Triclinic PdS6Br2 from first principles

This crystal was derived from PdSe6Br2 (P-1) by replacing Se by S.

rev-vdW-DF2: plane-wave DFT (VASP), gave the structure
HSE06: hybrid DFT (VASP), at the rev-vdW-DF2 geometry
r2SCAN+rVV10: meta-GGA DFT (VASP), relaxed for itself
B3LYP: hybrid DFT (VASP), at the rev-vdW-DF2 geometry

Computing times, on virtual CPUs of a shared Intel Xeon server
Method | k-points | One run
rev-vdW-DF2 (VASP) | 6×4×4 | 2.6 min on 2 CPUs
r2SCAN+rVV10 (VASP) | 6×4×4 | 2.5 min on 6 CPUs
B3LYP (VASP) | 3×2×2 | 3.4 min on 2 CPUs
HSE06 (VASP) | 3×2×2 | 1.9 min on 4 CPUs
One run is the wall time to compute the 9-atom cell from scratch, at fixed geometry with those k-points, plus any analysis of its bands, orbitals and charges, which differs between methods.

The B3LYP k-mesh misses a band edge, which was reached by a step of 0.42 eV along the rev-vdW-DF2 bands. The formation energy's elemental references include the Br2 molecule and the S8 molecule. B3LYP is a global hybrid with parameters that were fitted to molecules.

The crystal is triclinic, P-1 (No. 2), with a = 4.265 Å, b = 7.191 Å, c = 7.661 Å, α = 64.9°, β = 86.3°, γ = 82.2°. Its sites are S 2i (0.060, 0.516, 0.742), 2i (0.146, 0.725, 0.288), 2i (0.142, 0.232, 0.491); Br 2i (0.590, 0.176, 0.140); Pd 1a (0, 0, 0). Pd has 2 Br at 2.47 and 2 S at 2.30 Å.

Band gap (eV): rev-vdW-DF2 gives 0.94, HSE06 gives 2.04, r2SCAN+rVV10 gives 1.20, B3LYP gives 2.40
Formation energy (eV/atom): rev-vdW-DF2 gives −0.275
Volume per atom (Å³): rev-vdW-DF2 gives 23.42, r2SCAN+rVV10 gives 23.60
Bulk modulus (GPa): rev-vdW-DF2 gives 21, r2SCAN+rVV10 gives 22
Shear modulus (GPa): rev-vdW-DF2 gives 11, r2SCAN+rVV10 gives 12

In rev-vdW-DF2 the gap is direct; the conduction edge is mainly Pd d and S p. Local-orbital LDA in the program SIESTA disagrees on the volume per atom, giving 21.11 Å³.